Monoclinic V3SeS3 from first principles

V3SeS3 was modelled from V3Se4 (C2/m) by replacing 75% of the Se by S in an ordered pattern. Under r2SCAN, the cell relaxed in another spin state than its last run found. The relaxed state has a net moment of 2.0 μB per cell, against 7.0, and lies 0.227 eV per cell lower. The last r2SCAN run on this cell left a force of 0.44 eV/Å and a stress of 6.9 GPa, so it isn't at rest in the electronic state that this run found. That state may be a false one, with values that are far off.

r2SCAN: meta-GGA DFT (VASP), gave the structure
PBEsol: plane-wave DFT (Quantum ESPRESSO), relaxed for itself
MACE-MPA-0: machine-learned potential, relaxed for itself

Computing times, on virtual CPUs of a shared AMD EPYC server
Method | k-points | One run
r2SCAN (VASP) | 11×7×11 | not given
r2SCAN (GPAW) | 11×7×11 | 21 min on 8 CPUs
PBEsol (Quantum ESPRESSO) | 11×7×11 | not given
MS-PBEl (VASP) | 11×7×11 | not given
MACE-MPA-0 | n/a | under 1 s on 1 CPU
PBEsol+DMFT (w2dynamics) | 10×6×10 | not given
One run is the wall time to compute the 7-atom cell from scratch, at fixed geometry with those k-points, plus any analysis of its bands, orbitals and charges, which differs between methods. DMFT's k-points and times are for primitive cells, which can have fewer atoms, and one run covers its bands and all the iterations of its loop.

r2SCAN tends to overstate a metal's moments. The formation energy's elemental references include the S8 molecule. The spins were started parallel, and another order may lie lower.

Formation energy (eV/atom): r2SCAN gives −1.179, PBEsol gives −1.041, MACE-MPA-0 gives −0.908
Spin moment per atom (μB): r2SCAN gives 1.00, PBEsol gives 0.26
Volume per atom (Å³): r2SCAN gives 17.18, PBEsol gives 15.33, MACE-MPA-0 gives 16.20
Bulk modulus (GPa): MACE-MPA-0 gives 74

It has no band gap in r2SCAN, and the states at the Fermi level are mainly V d. Dynamical mean-field theory (PBEsol+DMFT in w2dynamics; U = 4.9 eV and J = 0.64 eV on V d; a static U of 3 eV on S p and 3 eV on Se p) describes the paramagnet at 600 K. Such results depend on U and J, and some true Mott insulators stay metals. The paramagnet is a bad metal, in which d electrons of V scatter too strongly to form quasiparticles, so it has no mass enhancement. It has unscreened d moments of up to 2.2 μB.

At 0 K, MACE-MPA-0 finds no imaginary vibration in a supercell of 14 atoms. Its r2SCAN energy of mixing from V3Se4 and V3S4 in the C2/m structure is −30 meV/atom.

data_V3SeS3
_symmetry_space_group_name_H-M 'Cm'
_symmetry_Int_Tables_number 8
_cell_length_a 12.992
_cell_length_b 3.405
_cell_length_c 6.144
_cell_angle_alpha 90
_cell_angle_beta 117.77
_cell_angle_gamma 90
loop_
_atom_site_label
_atom_site_fract_x
_atom_site_fract_y
_atom_site_fract_z
V1 0.0048 0 0.9953
V2 0.7388 0 0.6967
V3 0.256 0 0.2962
S1 0.8808 0 0.5559
S2 0.1144 0 0.4446
S3 0.6378 0 0.9773
Se1 0.3674 0 0.034